Relaxed structures: LaAuAl

Films of LaAuAl with (100) faces were cut to different thicknesses. Each has the bulk's composition, and bare surfaces. Indices refer to the conventional cell of the ordered crystal (Imm2). The in-plane lattice was held at the bulk's, and all atoms relaxed.

The (100) surface of LaAuAl (Imm2), 4.6 Å film, relaxed in r2SCAN:
12
Lattice="7.7159 0 0 0 7.9181 0 0 0 15.3057" pbc="T T F"
La 3.858 3.914 6.337
Al 1.382 6.398 6.431
Al 6.334 6.398 6.431
Au 2.109 0.992 6.737
Au 5.607 0.992 6.737
La 0 3.3 6.732
Au 1.749 4.951 8.569
Au 5.967 4.951 8.569
La 3.858 7.259 8.574
Al 2.476 2.439 8.874
Al 5.24 2.439 8.874
La 0 7.873 8.969

The (100) surface of LaAuAl (Imm2), 4.6 Å film, relaxed in PBEsol:
12
Lattice="7.6263 0 0 0 7.7555 0 0 0 15.3057" pbc="T T F"
La 3.813 3.909 6.373
Al 1.365 6.309 6.427
Al 6.261 6.309 6.427
Au 2.316 0.974 6.746
Au 5.311 0.974 6.746
La 0 3.067 6.687
Au 1.497 4.852 8.56
Au 6.129 4.852 8.56
La 3.813 6.945 8.619
La 0 0.031 8.933
Al 2.448 2.432 8.878
Al 5.178 2.432 8.878

The (100) surface of LaAuAl (Imm2), 6.9 Å film, relaxed in r2SCAN:
18
Lattice="7.7159 0 0 0 7.9181 0 0 0 17.6113" pbc="T T F"
La 3.858 4.027 6.428
La 0 3.275 6.506
Al 1.371 6.279 6.463
Al 6.345 6.279 6.463
Au 2.244 0.939 6.734
Au 5.472 0.939 6.734
La 0 0.108 8.806
Al 2.388 2.557 8.806
Al 5.328 2.557 8.806
Au 1.585 5.013 8.806
Au 6.131 5.013 8.806
La 3.858 7.255 8.806
Au 2.244 0.939 10.877
Au 5.472 0.939 10.877
La 0 3.275 11.106
Al 1.371 6.279 11.148
Al 6.345 6.279 11.148
La 3.858 4.027 11.183

The (100) surface of LaAuAl (Imm2), 6.9 Å film, relaxed in PBEsol:
18
Lattice="7.6263 0 0 0 7.7555 0 0 0 17.6113" pbc="T T F"
La 0 3.145 6.541
La 3.813 3.95 6.461
Al 1.363 6.177 6.472
Al 6.263 6.177 6.472
Au 2.301 0.926 6.716
Au 5.326 0.926 6.716
La 0 0.151 8.806
Al 2.361 2.492 8.806
Al 5.265 2.492 8.806
Au 1.517 4.916 8.806
Au 6.109 4.916 8.806
La 3.813 7.058 8.806
Au 2.301 0.926 10.895
Au 5.326 0.926 10.895
La 0 3.145 11.071
La 3.813 3.95 11.15
Al 1.363 6.177 11.14
Al 6.263 6.177 11.14

The (100) surface of LaAuAl (Imm2), 9.2 Å film, relaxed in r2SCAN:
24
Lattice="7.7159 0 0 0 7.9181 0 0 0 19.917" pbc="T T F"
La 3.858 3.973 6.47
Al 1.376 6.279 6.455
Al 6.339 6.279 6.455
La 0 3.334 6.612
Au 2.143 0.894 6.718
Au 5.572 0.894 6.718
La 0 0.084 8.844
Al 2.41 2.458 8.811
Al 5.306 2.458 8.811
Au 1.621 5.016 8.837
Au 6.095 5.016 8.837
La 3.858 7.303 8.771
Au 2.237 1.057 11.08
Au 5.479 1.057 11.08
La 0 3.344 11.146
La 3.858 4.043 11.073
Al 1.448 6.417 11.106
Al 6.268 6.417 11.106
Au 1.714 4.853 13.199
Au 6.001 4.853 13.199
La 3.858 7.293 13.305
La 0 0.014 13.447
Al 2.482 2.32 13.462
Al 5.234 2.32 13.462

The (100) surface of LaAuAl (Imm2), 9.2 Å film, relaxed in PBEsol:
24
Lattice="7.6263 0 0 0 7.7555 0 0 0 19.917" pbc="T T F"
La 3.813 3.876 6.489
Al 1.366 6.171 6.474
Al 6.261 6.171 6.474
La 0 3.184 6.621
Au 2.237 0.899 6.721
Au 5.39 0.899 6.721
La 0 0.134 8.836
Al 2.392 2.414 8.839
Al 5.235 2.414 8.839
Au 1.542 4.91 8.822
Au 6.084 4.91 8.822
La 3.813 7.103 8.797
Au 2.271 1.032 11.095
Au 5.355 1.032 11.095
La 0 3.225 11.12
La 3.813 4.012 11.081
Al 1.421 6.292 11.078
Al 6.205 6.292 11.078
Au 1.577 4.777 13.196
Au 6.05 4.777 13.196
La 3.813 7.062 13.296
Al 2.448 2.293 13.442
Al 5.179 2.293 13.442
La 0 7.753 13.428
